Crystal record: LuTiN2 (P4/mmm)

The starting structure is that of LuN (Fm-3m), with 1/2 of the Lu replaced by Ti in one ordered arrangement.

How was it computed?
VASP relaxed the cell in PBEsol, with PBE PAW potentials (N, Ti_sv, Lu_3), a 520 eV cutoff, Gaussian smearing of 0.1 eV. A copy was also relaxed with the machine-learned potential MACE-MPA-0.

Computing times, on virtual CPUs of a shared server
Method | k-points | One run
PBEsol (VASP) | 11×11×8 | 73 s on 1 CPU
MACE-MPA-0 | n/a | under 1 s on 1 CPU
One run is the wall time to compute the 4-atom cell from scratch, at fixed geometry with those k-points, plus any analysis of its bands, orbitals and charges, which differs between methods.

The density of states is a broadened average over interpolated bands, and can be 20% or more from the value at the Fermi level itself. The Fermi velocity is from interpolated bands, which at times puts it 10 to 20% too low.

Where are the atoms?
Tetragonal, P4/mmm (No. 123), with a = 3.163 Å, c = 4.446 Å
N 1b (0, 0, 1/2), 1c (1/2, 1/2, 0)
Ti 1a (0, 0, 0)
Lu 1d (1/2, 1/2, 1/2)

What does the calculation predict?
Property | PBEsol | MACE-MPA-0
Formation energy (eV/atom) | −1.861 | −1.727
Volume per atom (Å³) | 11.12 | 11.45
Bulk modulus (GPa) | 237 | 233
Density of states at E_F (states/eV per atom) | 0.30 | n/a
Shear modulus (GPa) | 178 | 159
Debye temperature from elasticity (K) | 642 | 611
Highest phonon at Γ (cm⁻¹) | 612 | 563
Mean Fermi velocity (10⁵ m/s) | 6.2 | n/a

It has no band gap in PBEsol, and the states at the Fermi level are mainly Ti d.

What is known of its stability?
At 0 K, PBEsol finds no imaginary vibration at the zone centre.